Crystal record: Zr3Ga4 (Immm)

Zr3Ga4 was modelled from Zr3B4 (Immm) by replacing B by Ga.

VASP relaxed the cell in r2SCAN, with PBE PAW potentials (Ga_d, Zr_sv), a 520 eV cutoff, Gaussian smearing of 0.1 eV. A copy was also relaxed with PBEsol (VASP), the machine-learned potential PET-OMat-S and SOGGA11 (VASP).

Computing times, on virtual CPUs of a shared Intel Xeon server
Method | k-points | One run
r2SCAN (VASP) | 10×10×10 | not given
r2SCAN (GPAW) | 10×10×10 | 59 min on 8 CPUs
PBEsol (VASP) | 10×10×10 | not given
SOGGA11 (VASP) | 10×10×10 | not given
LAK (VASP) | 10×10×10 | not given
PET-OMat-S | n/a | under 1 s on 1 CPU
One run is the wall time to compute the 7-atom cell from scratch, at fixed geometry with those k-points, plus any analysis of its bands, orbitals and charges, which differs between methods.

SOGGA11 is a GGA of the Minnesota family, which keeps the gradient expansion to second order and was otherwise fitted to molecules. The density of states is a broadened average over interpolated bands, and can be 20% or more from the value at the Fermi level itself.

The crystal is orthorhombic, Immm (No. 71), with a = 3.819 Å, b = 3.912 Å, c = 17.469 Å. Its sites are Ga 4i (0, 0, 0.4330), 4j (1/2, 0, 0.1498); Zr 2a (0, 0, 0), 4j (0, 1/2, 0.1899).

Property | Method and value
Formation energy (eV/atom) | r2SCAN gives −0.673, PBEsol gives −0.636, PET-OMat-S gives −0.561, SOGGA11 gives −0.616
Volume per atom (Å³) | r2SCAN gives 18.65, PBEsol gives 18.22, PET-OMat-S gives 19.00, SOGGA11 gives 19.56
Bulk modulus (GPa) | PET-OMat-S gives 105
Density of states at E_F (states/eV per atom) | r2SCAN gives 0.42, PBEsol gives 0.46, SOGGA11 gives 0.49

It has no band gap in r2SCAN, and the states at the Fermi level are mainly Zr d.

At 0 K, PET-OMat-S finds no imaginary vibration in a supercell of 28 atoms.